Relaxed structures: YCoAlGa

In YCoAlGa, every Y atom was replaced by Sc, La or Er. Each began in the structure of YCoAlGa, and the atoms and the lattice relaxed within its symmetry.

YCoAlGa (Cmc21), relaxed in PBEsol (our DFT code):
{"group": "Cmc2_1", "cell": {"a": 3.98, "b": 9.883, "c": 6.881}, "sites": [["Al", "4a", 0, 0.3397, 0.9436], ["Co", "4a", 0, 0.2152, 0.252], ["Ga", "4a", 0, 0.3456, 0.5539], ["Y", "4a", 0, 0.0619, 0.7504]]}

YCoAlGa (Cmc21), relaxed in vdW-DF-cx (SIESTA):
{"group": "Cmc2_1", "cell": {"a": 4.011, "b": 9.903, "c": 6.879}, "sites": [["Al", "4a", 0, 0.3421, 0.9441], ["Co", "4a", 0, 0.2143, 0.2525], ["Ga", "4a", 0, 0.3493, 0.5534], ["Y", "4a", 0, 0.0634, 0.7501]]}

ScCoAlGa (Cmc21), relaxed in r2SCAN (VASP):
{"group": "Cmc2_1", "cell": {"a": 3.95, "b": 9.341, "c": 6.705}, "sites": [["Al", "4a", 0, 0.349, 0.9458], ["Co", "4a", 0, 0.2111, 0.2523], ["Ga", "4a", 0, 0.3547, 0.5515], ["Sc", "4a", 0, 0.0666, 0.7504]]}

ScCoAlGa (Cmc21), relaxed in HSE06 (our DFT code):
{"group": "Cmc2_1", "cell": {"a": 3.957, "b": 9.259, "c": 6.742}, "sites": [["Al", "4a", 0, 0.3463, 0.9458], ["Co", "4a", 0, 0.2106, 0.2529], ["Ga", "4a", 0, 0.3539, 0.5513], ["Sc", "4a", 0, 0.0634, 0.7501]]}

LaCoAlGa (Cmc21), relaxed in r2SCAN (VASP):
{"group": "Cmc2_1", "cell": {"a": 4.152, "b": 10.291, "c": 7.06}, "sites": [["Al", "4a", 0, 0.321, 0.9423], ["Co", "4a", 0, 0.2042, 0.2522], ["Ga", "4a", 0, 0.328, 0.5557], ["La", "4a", 0, 0.045, 0.7498]]}

LaCoAlGa (Cmc21), relaxed in HSE06 (our DFT code):
{"group": "Cmc2_1", "cell": {"a": 4.161, "b": 9.946, "c": 7.178}, "sites": [["Al", "4a", 0, 0.3249, 0.944], ["Co", "4a", 0, 0.2024, 0.2528], ["Ga", "4a", 0, 0.3316, 0.5536], ["La", "4a", 0, 0.0451, 0.7495]]}

LaCoAlGa (Cmc21), relaxed in vdW-DF-cx (SIESTA):
{"group": "Cmc2_1", "cell": {"a": 4.176, "b": 9.878, "c": 7.107}, "sites": [["Al", "4a", 0, 0.3308, 0.9451], ["Co", "4a", 0, 0.2018, 0.2521], ["Ga", "4a", 0, 0.338, 0.553], ["La", "4a", 0, 0.0508, 0.7498]]}

LaCoAlGa (Cmc21), held on the lattice of YCoAlGa, relaxed in PBEsol (our DFT code):
{"group": "Cmc2_1", "cell": {"a": 3.98, "b": 9.883, "c": 6.88}, "sites": [["Al", "4a", 0, 0.33, 0.9458], ["Co", "4a", 0, 0.2019, 0.2517], ["Ga", "4a", 0, 0.3368, 0.5521], ["La", "4a", 0, 0.0513, 0.7503]]}

LaCoAlGa (Cmc21), held on the lattice of YCoAlGa, relaxed in r2SCAN (VASP):
{"group": "Cmc2_1", "cell": {"a": 3.983, "b": 10.116, "c": 6.893}, "sites": [["Al", "4a", 0, 0.3245, 0.9443], ["Co", "4a", 0, 0.2045, 0.2521], ["Ga", "4a", 0, 0.3321, 0.5538], ["La", "4a", 0, 0.0484, 0.7498]]}

LaCoAlGa (Cmc21), held on the lattice of YCoAlGa, relaxed in HSE06 (our DFT code):
{"group": "Cmc2_1", "cell": {"a": 3.976, "b": 10.048, "c": 6.921}, "sites": [["Al", "4a", 0, 0.3252, 0.9443], ["Co", "4a", 0, 0.2026, 0.2525], ["Ga", "4a", 0, 0.3329, 0.5531], ["La", "4a", 0, 0.0483, 0.7501]]}
